Relaxed structures: PtPdNi2

The amount of Co in PtPdNi2 was varied, by putting it in place of one Ni atom (next to 9 Ni and 3 Pd) in cells of 32 and 8 atoms. In each cell the atoms and the lattice relaxed.

PtPdNi2 (R-3m), spin-polarized, relaxed in PBEsol:
{"group": "R-3m", "cell": {"a": 2.649, "c": 50.864}, "sites": [["Ni", "6c", 0, 0, 0.1854], ["Ni", "6c", 0, 0, 0.4442], ["Pd", "6c", 0, 0, 0.0699], ["Pt", "6c", 0, 0, 0.3097]]}

Co substituting for Ni (next to 9 Ni and 3 Pd) in PtPdNi2 (R-3m), 6.25% Co, spin-polarized, relaxed in PBEsol:
{"group": "R3m", "cell": {"a": 5.3, "c": 50.827}, "sites": [["Co", "3a", 0, 0, 0.9441], ["Ni", "3a", 0, 0, 0.0558], ["Ni", "3a", 0, 0, 0.3146], ["Ni", "3a", 0, 0, 0.6856], ["Ni", "9b", 0.0002, 0.5001, 0.9442], ["Ni", "9b", 0.0005, 0.5003, 0.0558], ["Ni", "9b", 0.1668, 0.3336, 0.0188], ["Ni", "9b", 0.1679, 0.3358, 0.6479], ["Pd", "3a", 0, 0, 0.4301], ["Pd", "3a", 0, 0, 0.5698], ["Pd", "9b", 0, 0.5, 0.4301], ["Pd", "9b", 0.0002, 0.5001, 0.5699], ["Pt", "3a", 0, 0, 0.1903], ["Pt", "3a", 0, 0, 0.8097], ["Pt", "9b", 0, 0.5, 0.1903], ["Pt", "9b", 0.1667, 0.3333, 0.143]]}

Co substituting for Ni (next to 9 Ni and 3 Pd) in PtPdNi2 (R-3m), 6.25% Co, spin-polarized, relaxed in r2SCAN:
{"group": "R3m", "cell": {"a": 5.336, "c": 51.302}, "sites": [["Co", "3a", 0, 0, 0.9441], ["Ni", "3a", 0, 0, 0.0559], ["Ni", "3a", 0, 0, 0.3145], ["Ni", "3a", 0, 0, 0.6857], ["Ni", "9b", 0.0002, 0.5001, 0.0561], ["Ni", "9b", 0.0006, 0.5003, 0.9439], ["Ni", "9b", 0.0008, 0.5004, 0.3146], ["Ni", "9b", 0.1677, 0.3354, 0.0188], ["Pd", "3a", 0, 0, 0.43], ["Pd", "3a", 0, 0, 0.5702], ["Pd", "9b", 0.1667, 0.3334, 0.7631], ["Pd", "9b", 0.1668, 0.3336, 0.9034], ["Pt", "3a", 0, 0, 0.1901], ["Pt", "3a", 0, 0, 0.8096], ["Pt", "9b", 0, 0.5, 0.1904], ["Pt", "9b", 0.1667, 0.3334, 0.1429]]}

Co substituting for Ni (next to 9 Ni and 3 Pd) in PtPdNi2 (R-3m), 25% Co, spin-polarized, relaxed in PBEsol:
8
Lattice="1.3233 2.292 0 -1.3233 2.292 0 0 -1.528 16.9966" pbc="T T T"
Pt 0 3.056 1.209
Pd 0 0 3.565
Ni 0 1.528 5.649
Ni 0 3.056 7.527
Ni 0 0 9.459
Co 0 1.528 11.353
Pd 0 3.056 13.431
Pt 0 0 15.793

Co substituting for Ni (next to 9 Ni and 3 Pd) in PtPdNi2 (R-3m), 25% Co, spin-polarized, relaxed in r2SCAN:
8
Lattice="1.3304 2.3043 0 -1.3304 2.3043 0 0 -1.5362 17.1902" pbc="T T T"
Pt 0 3.072 1.23
Pd 0 0 3.624
Ni 0 1.536 5.705
Ni 0 3.072 7.616
Ni 0 0 9.552
Co 0 1.536 11.485
Pd 0 3.072 13.575
Pt 0 0 15.973
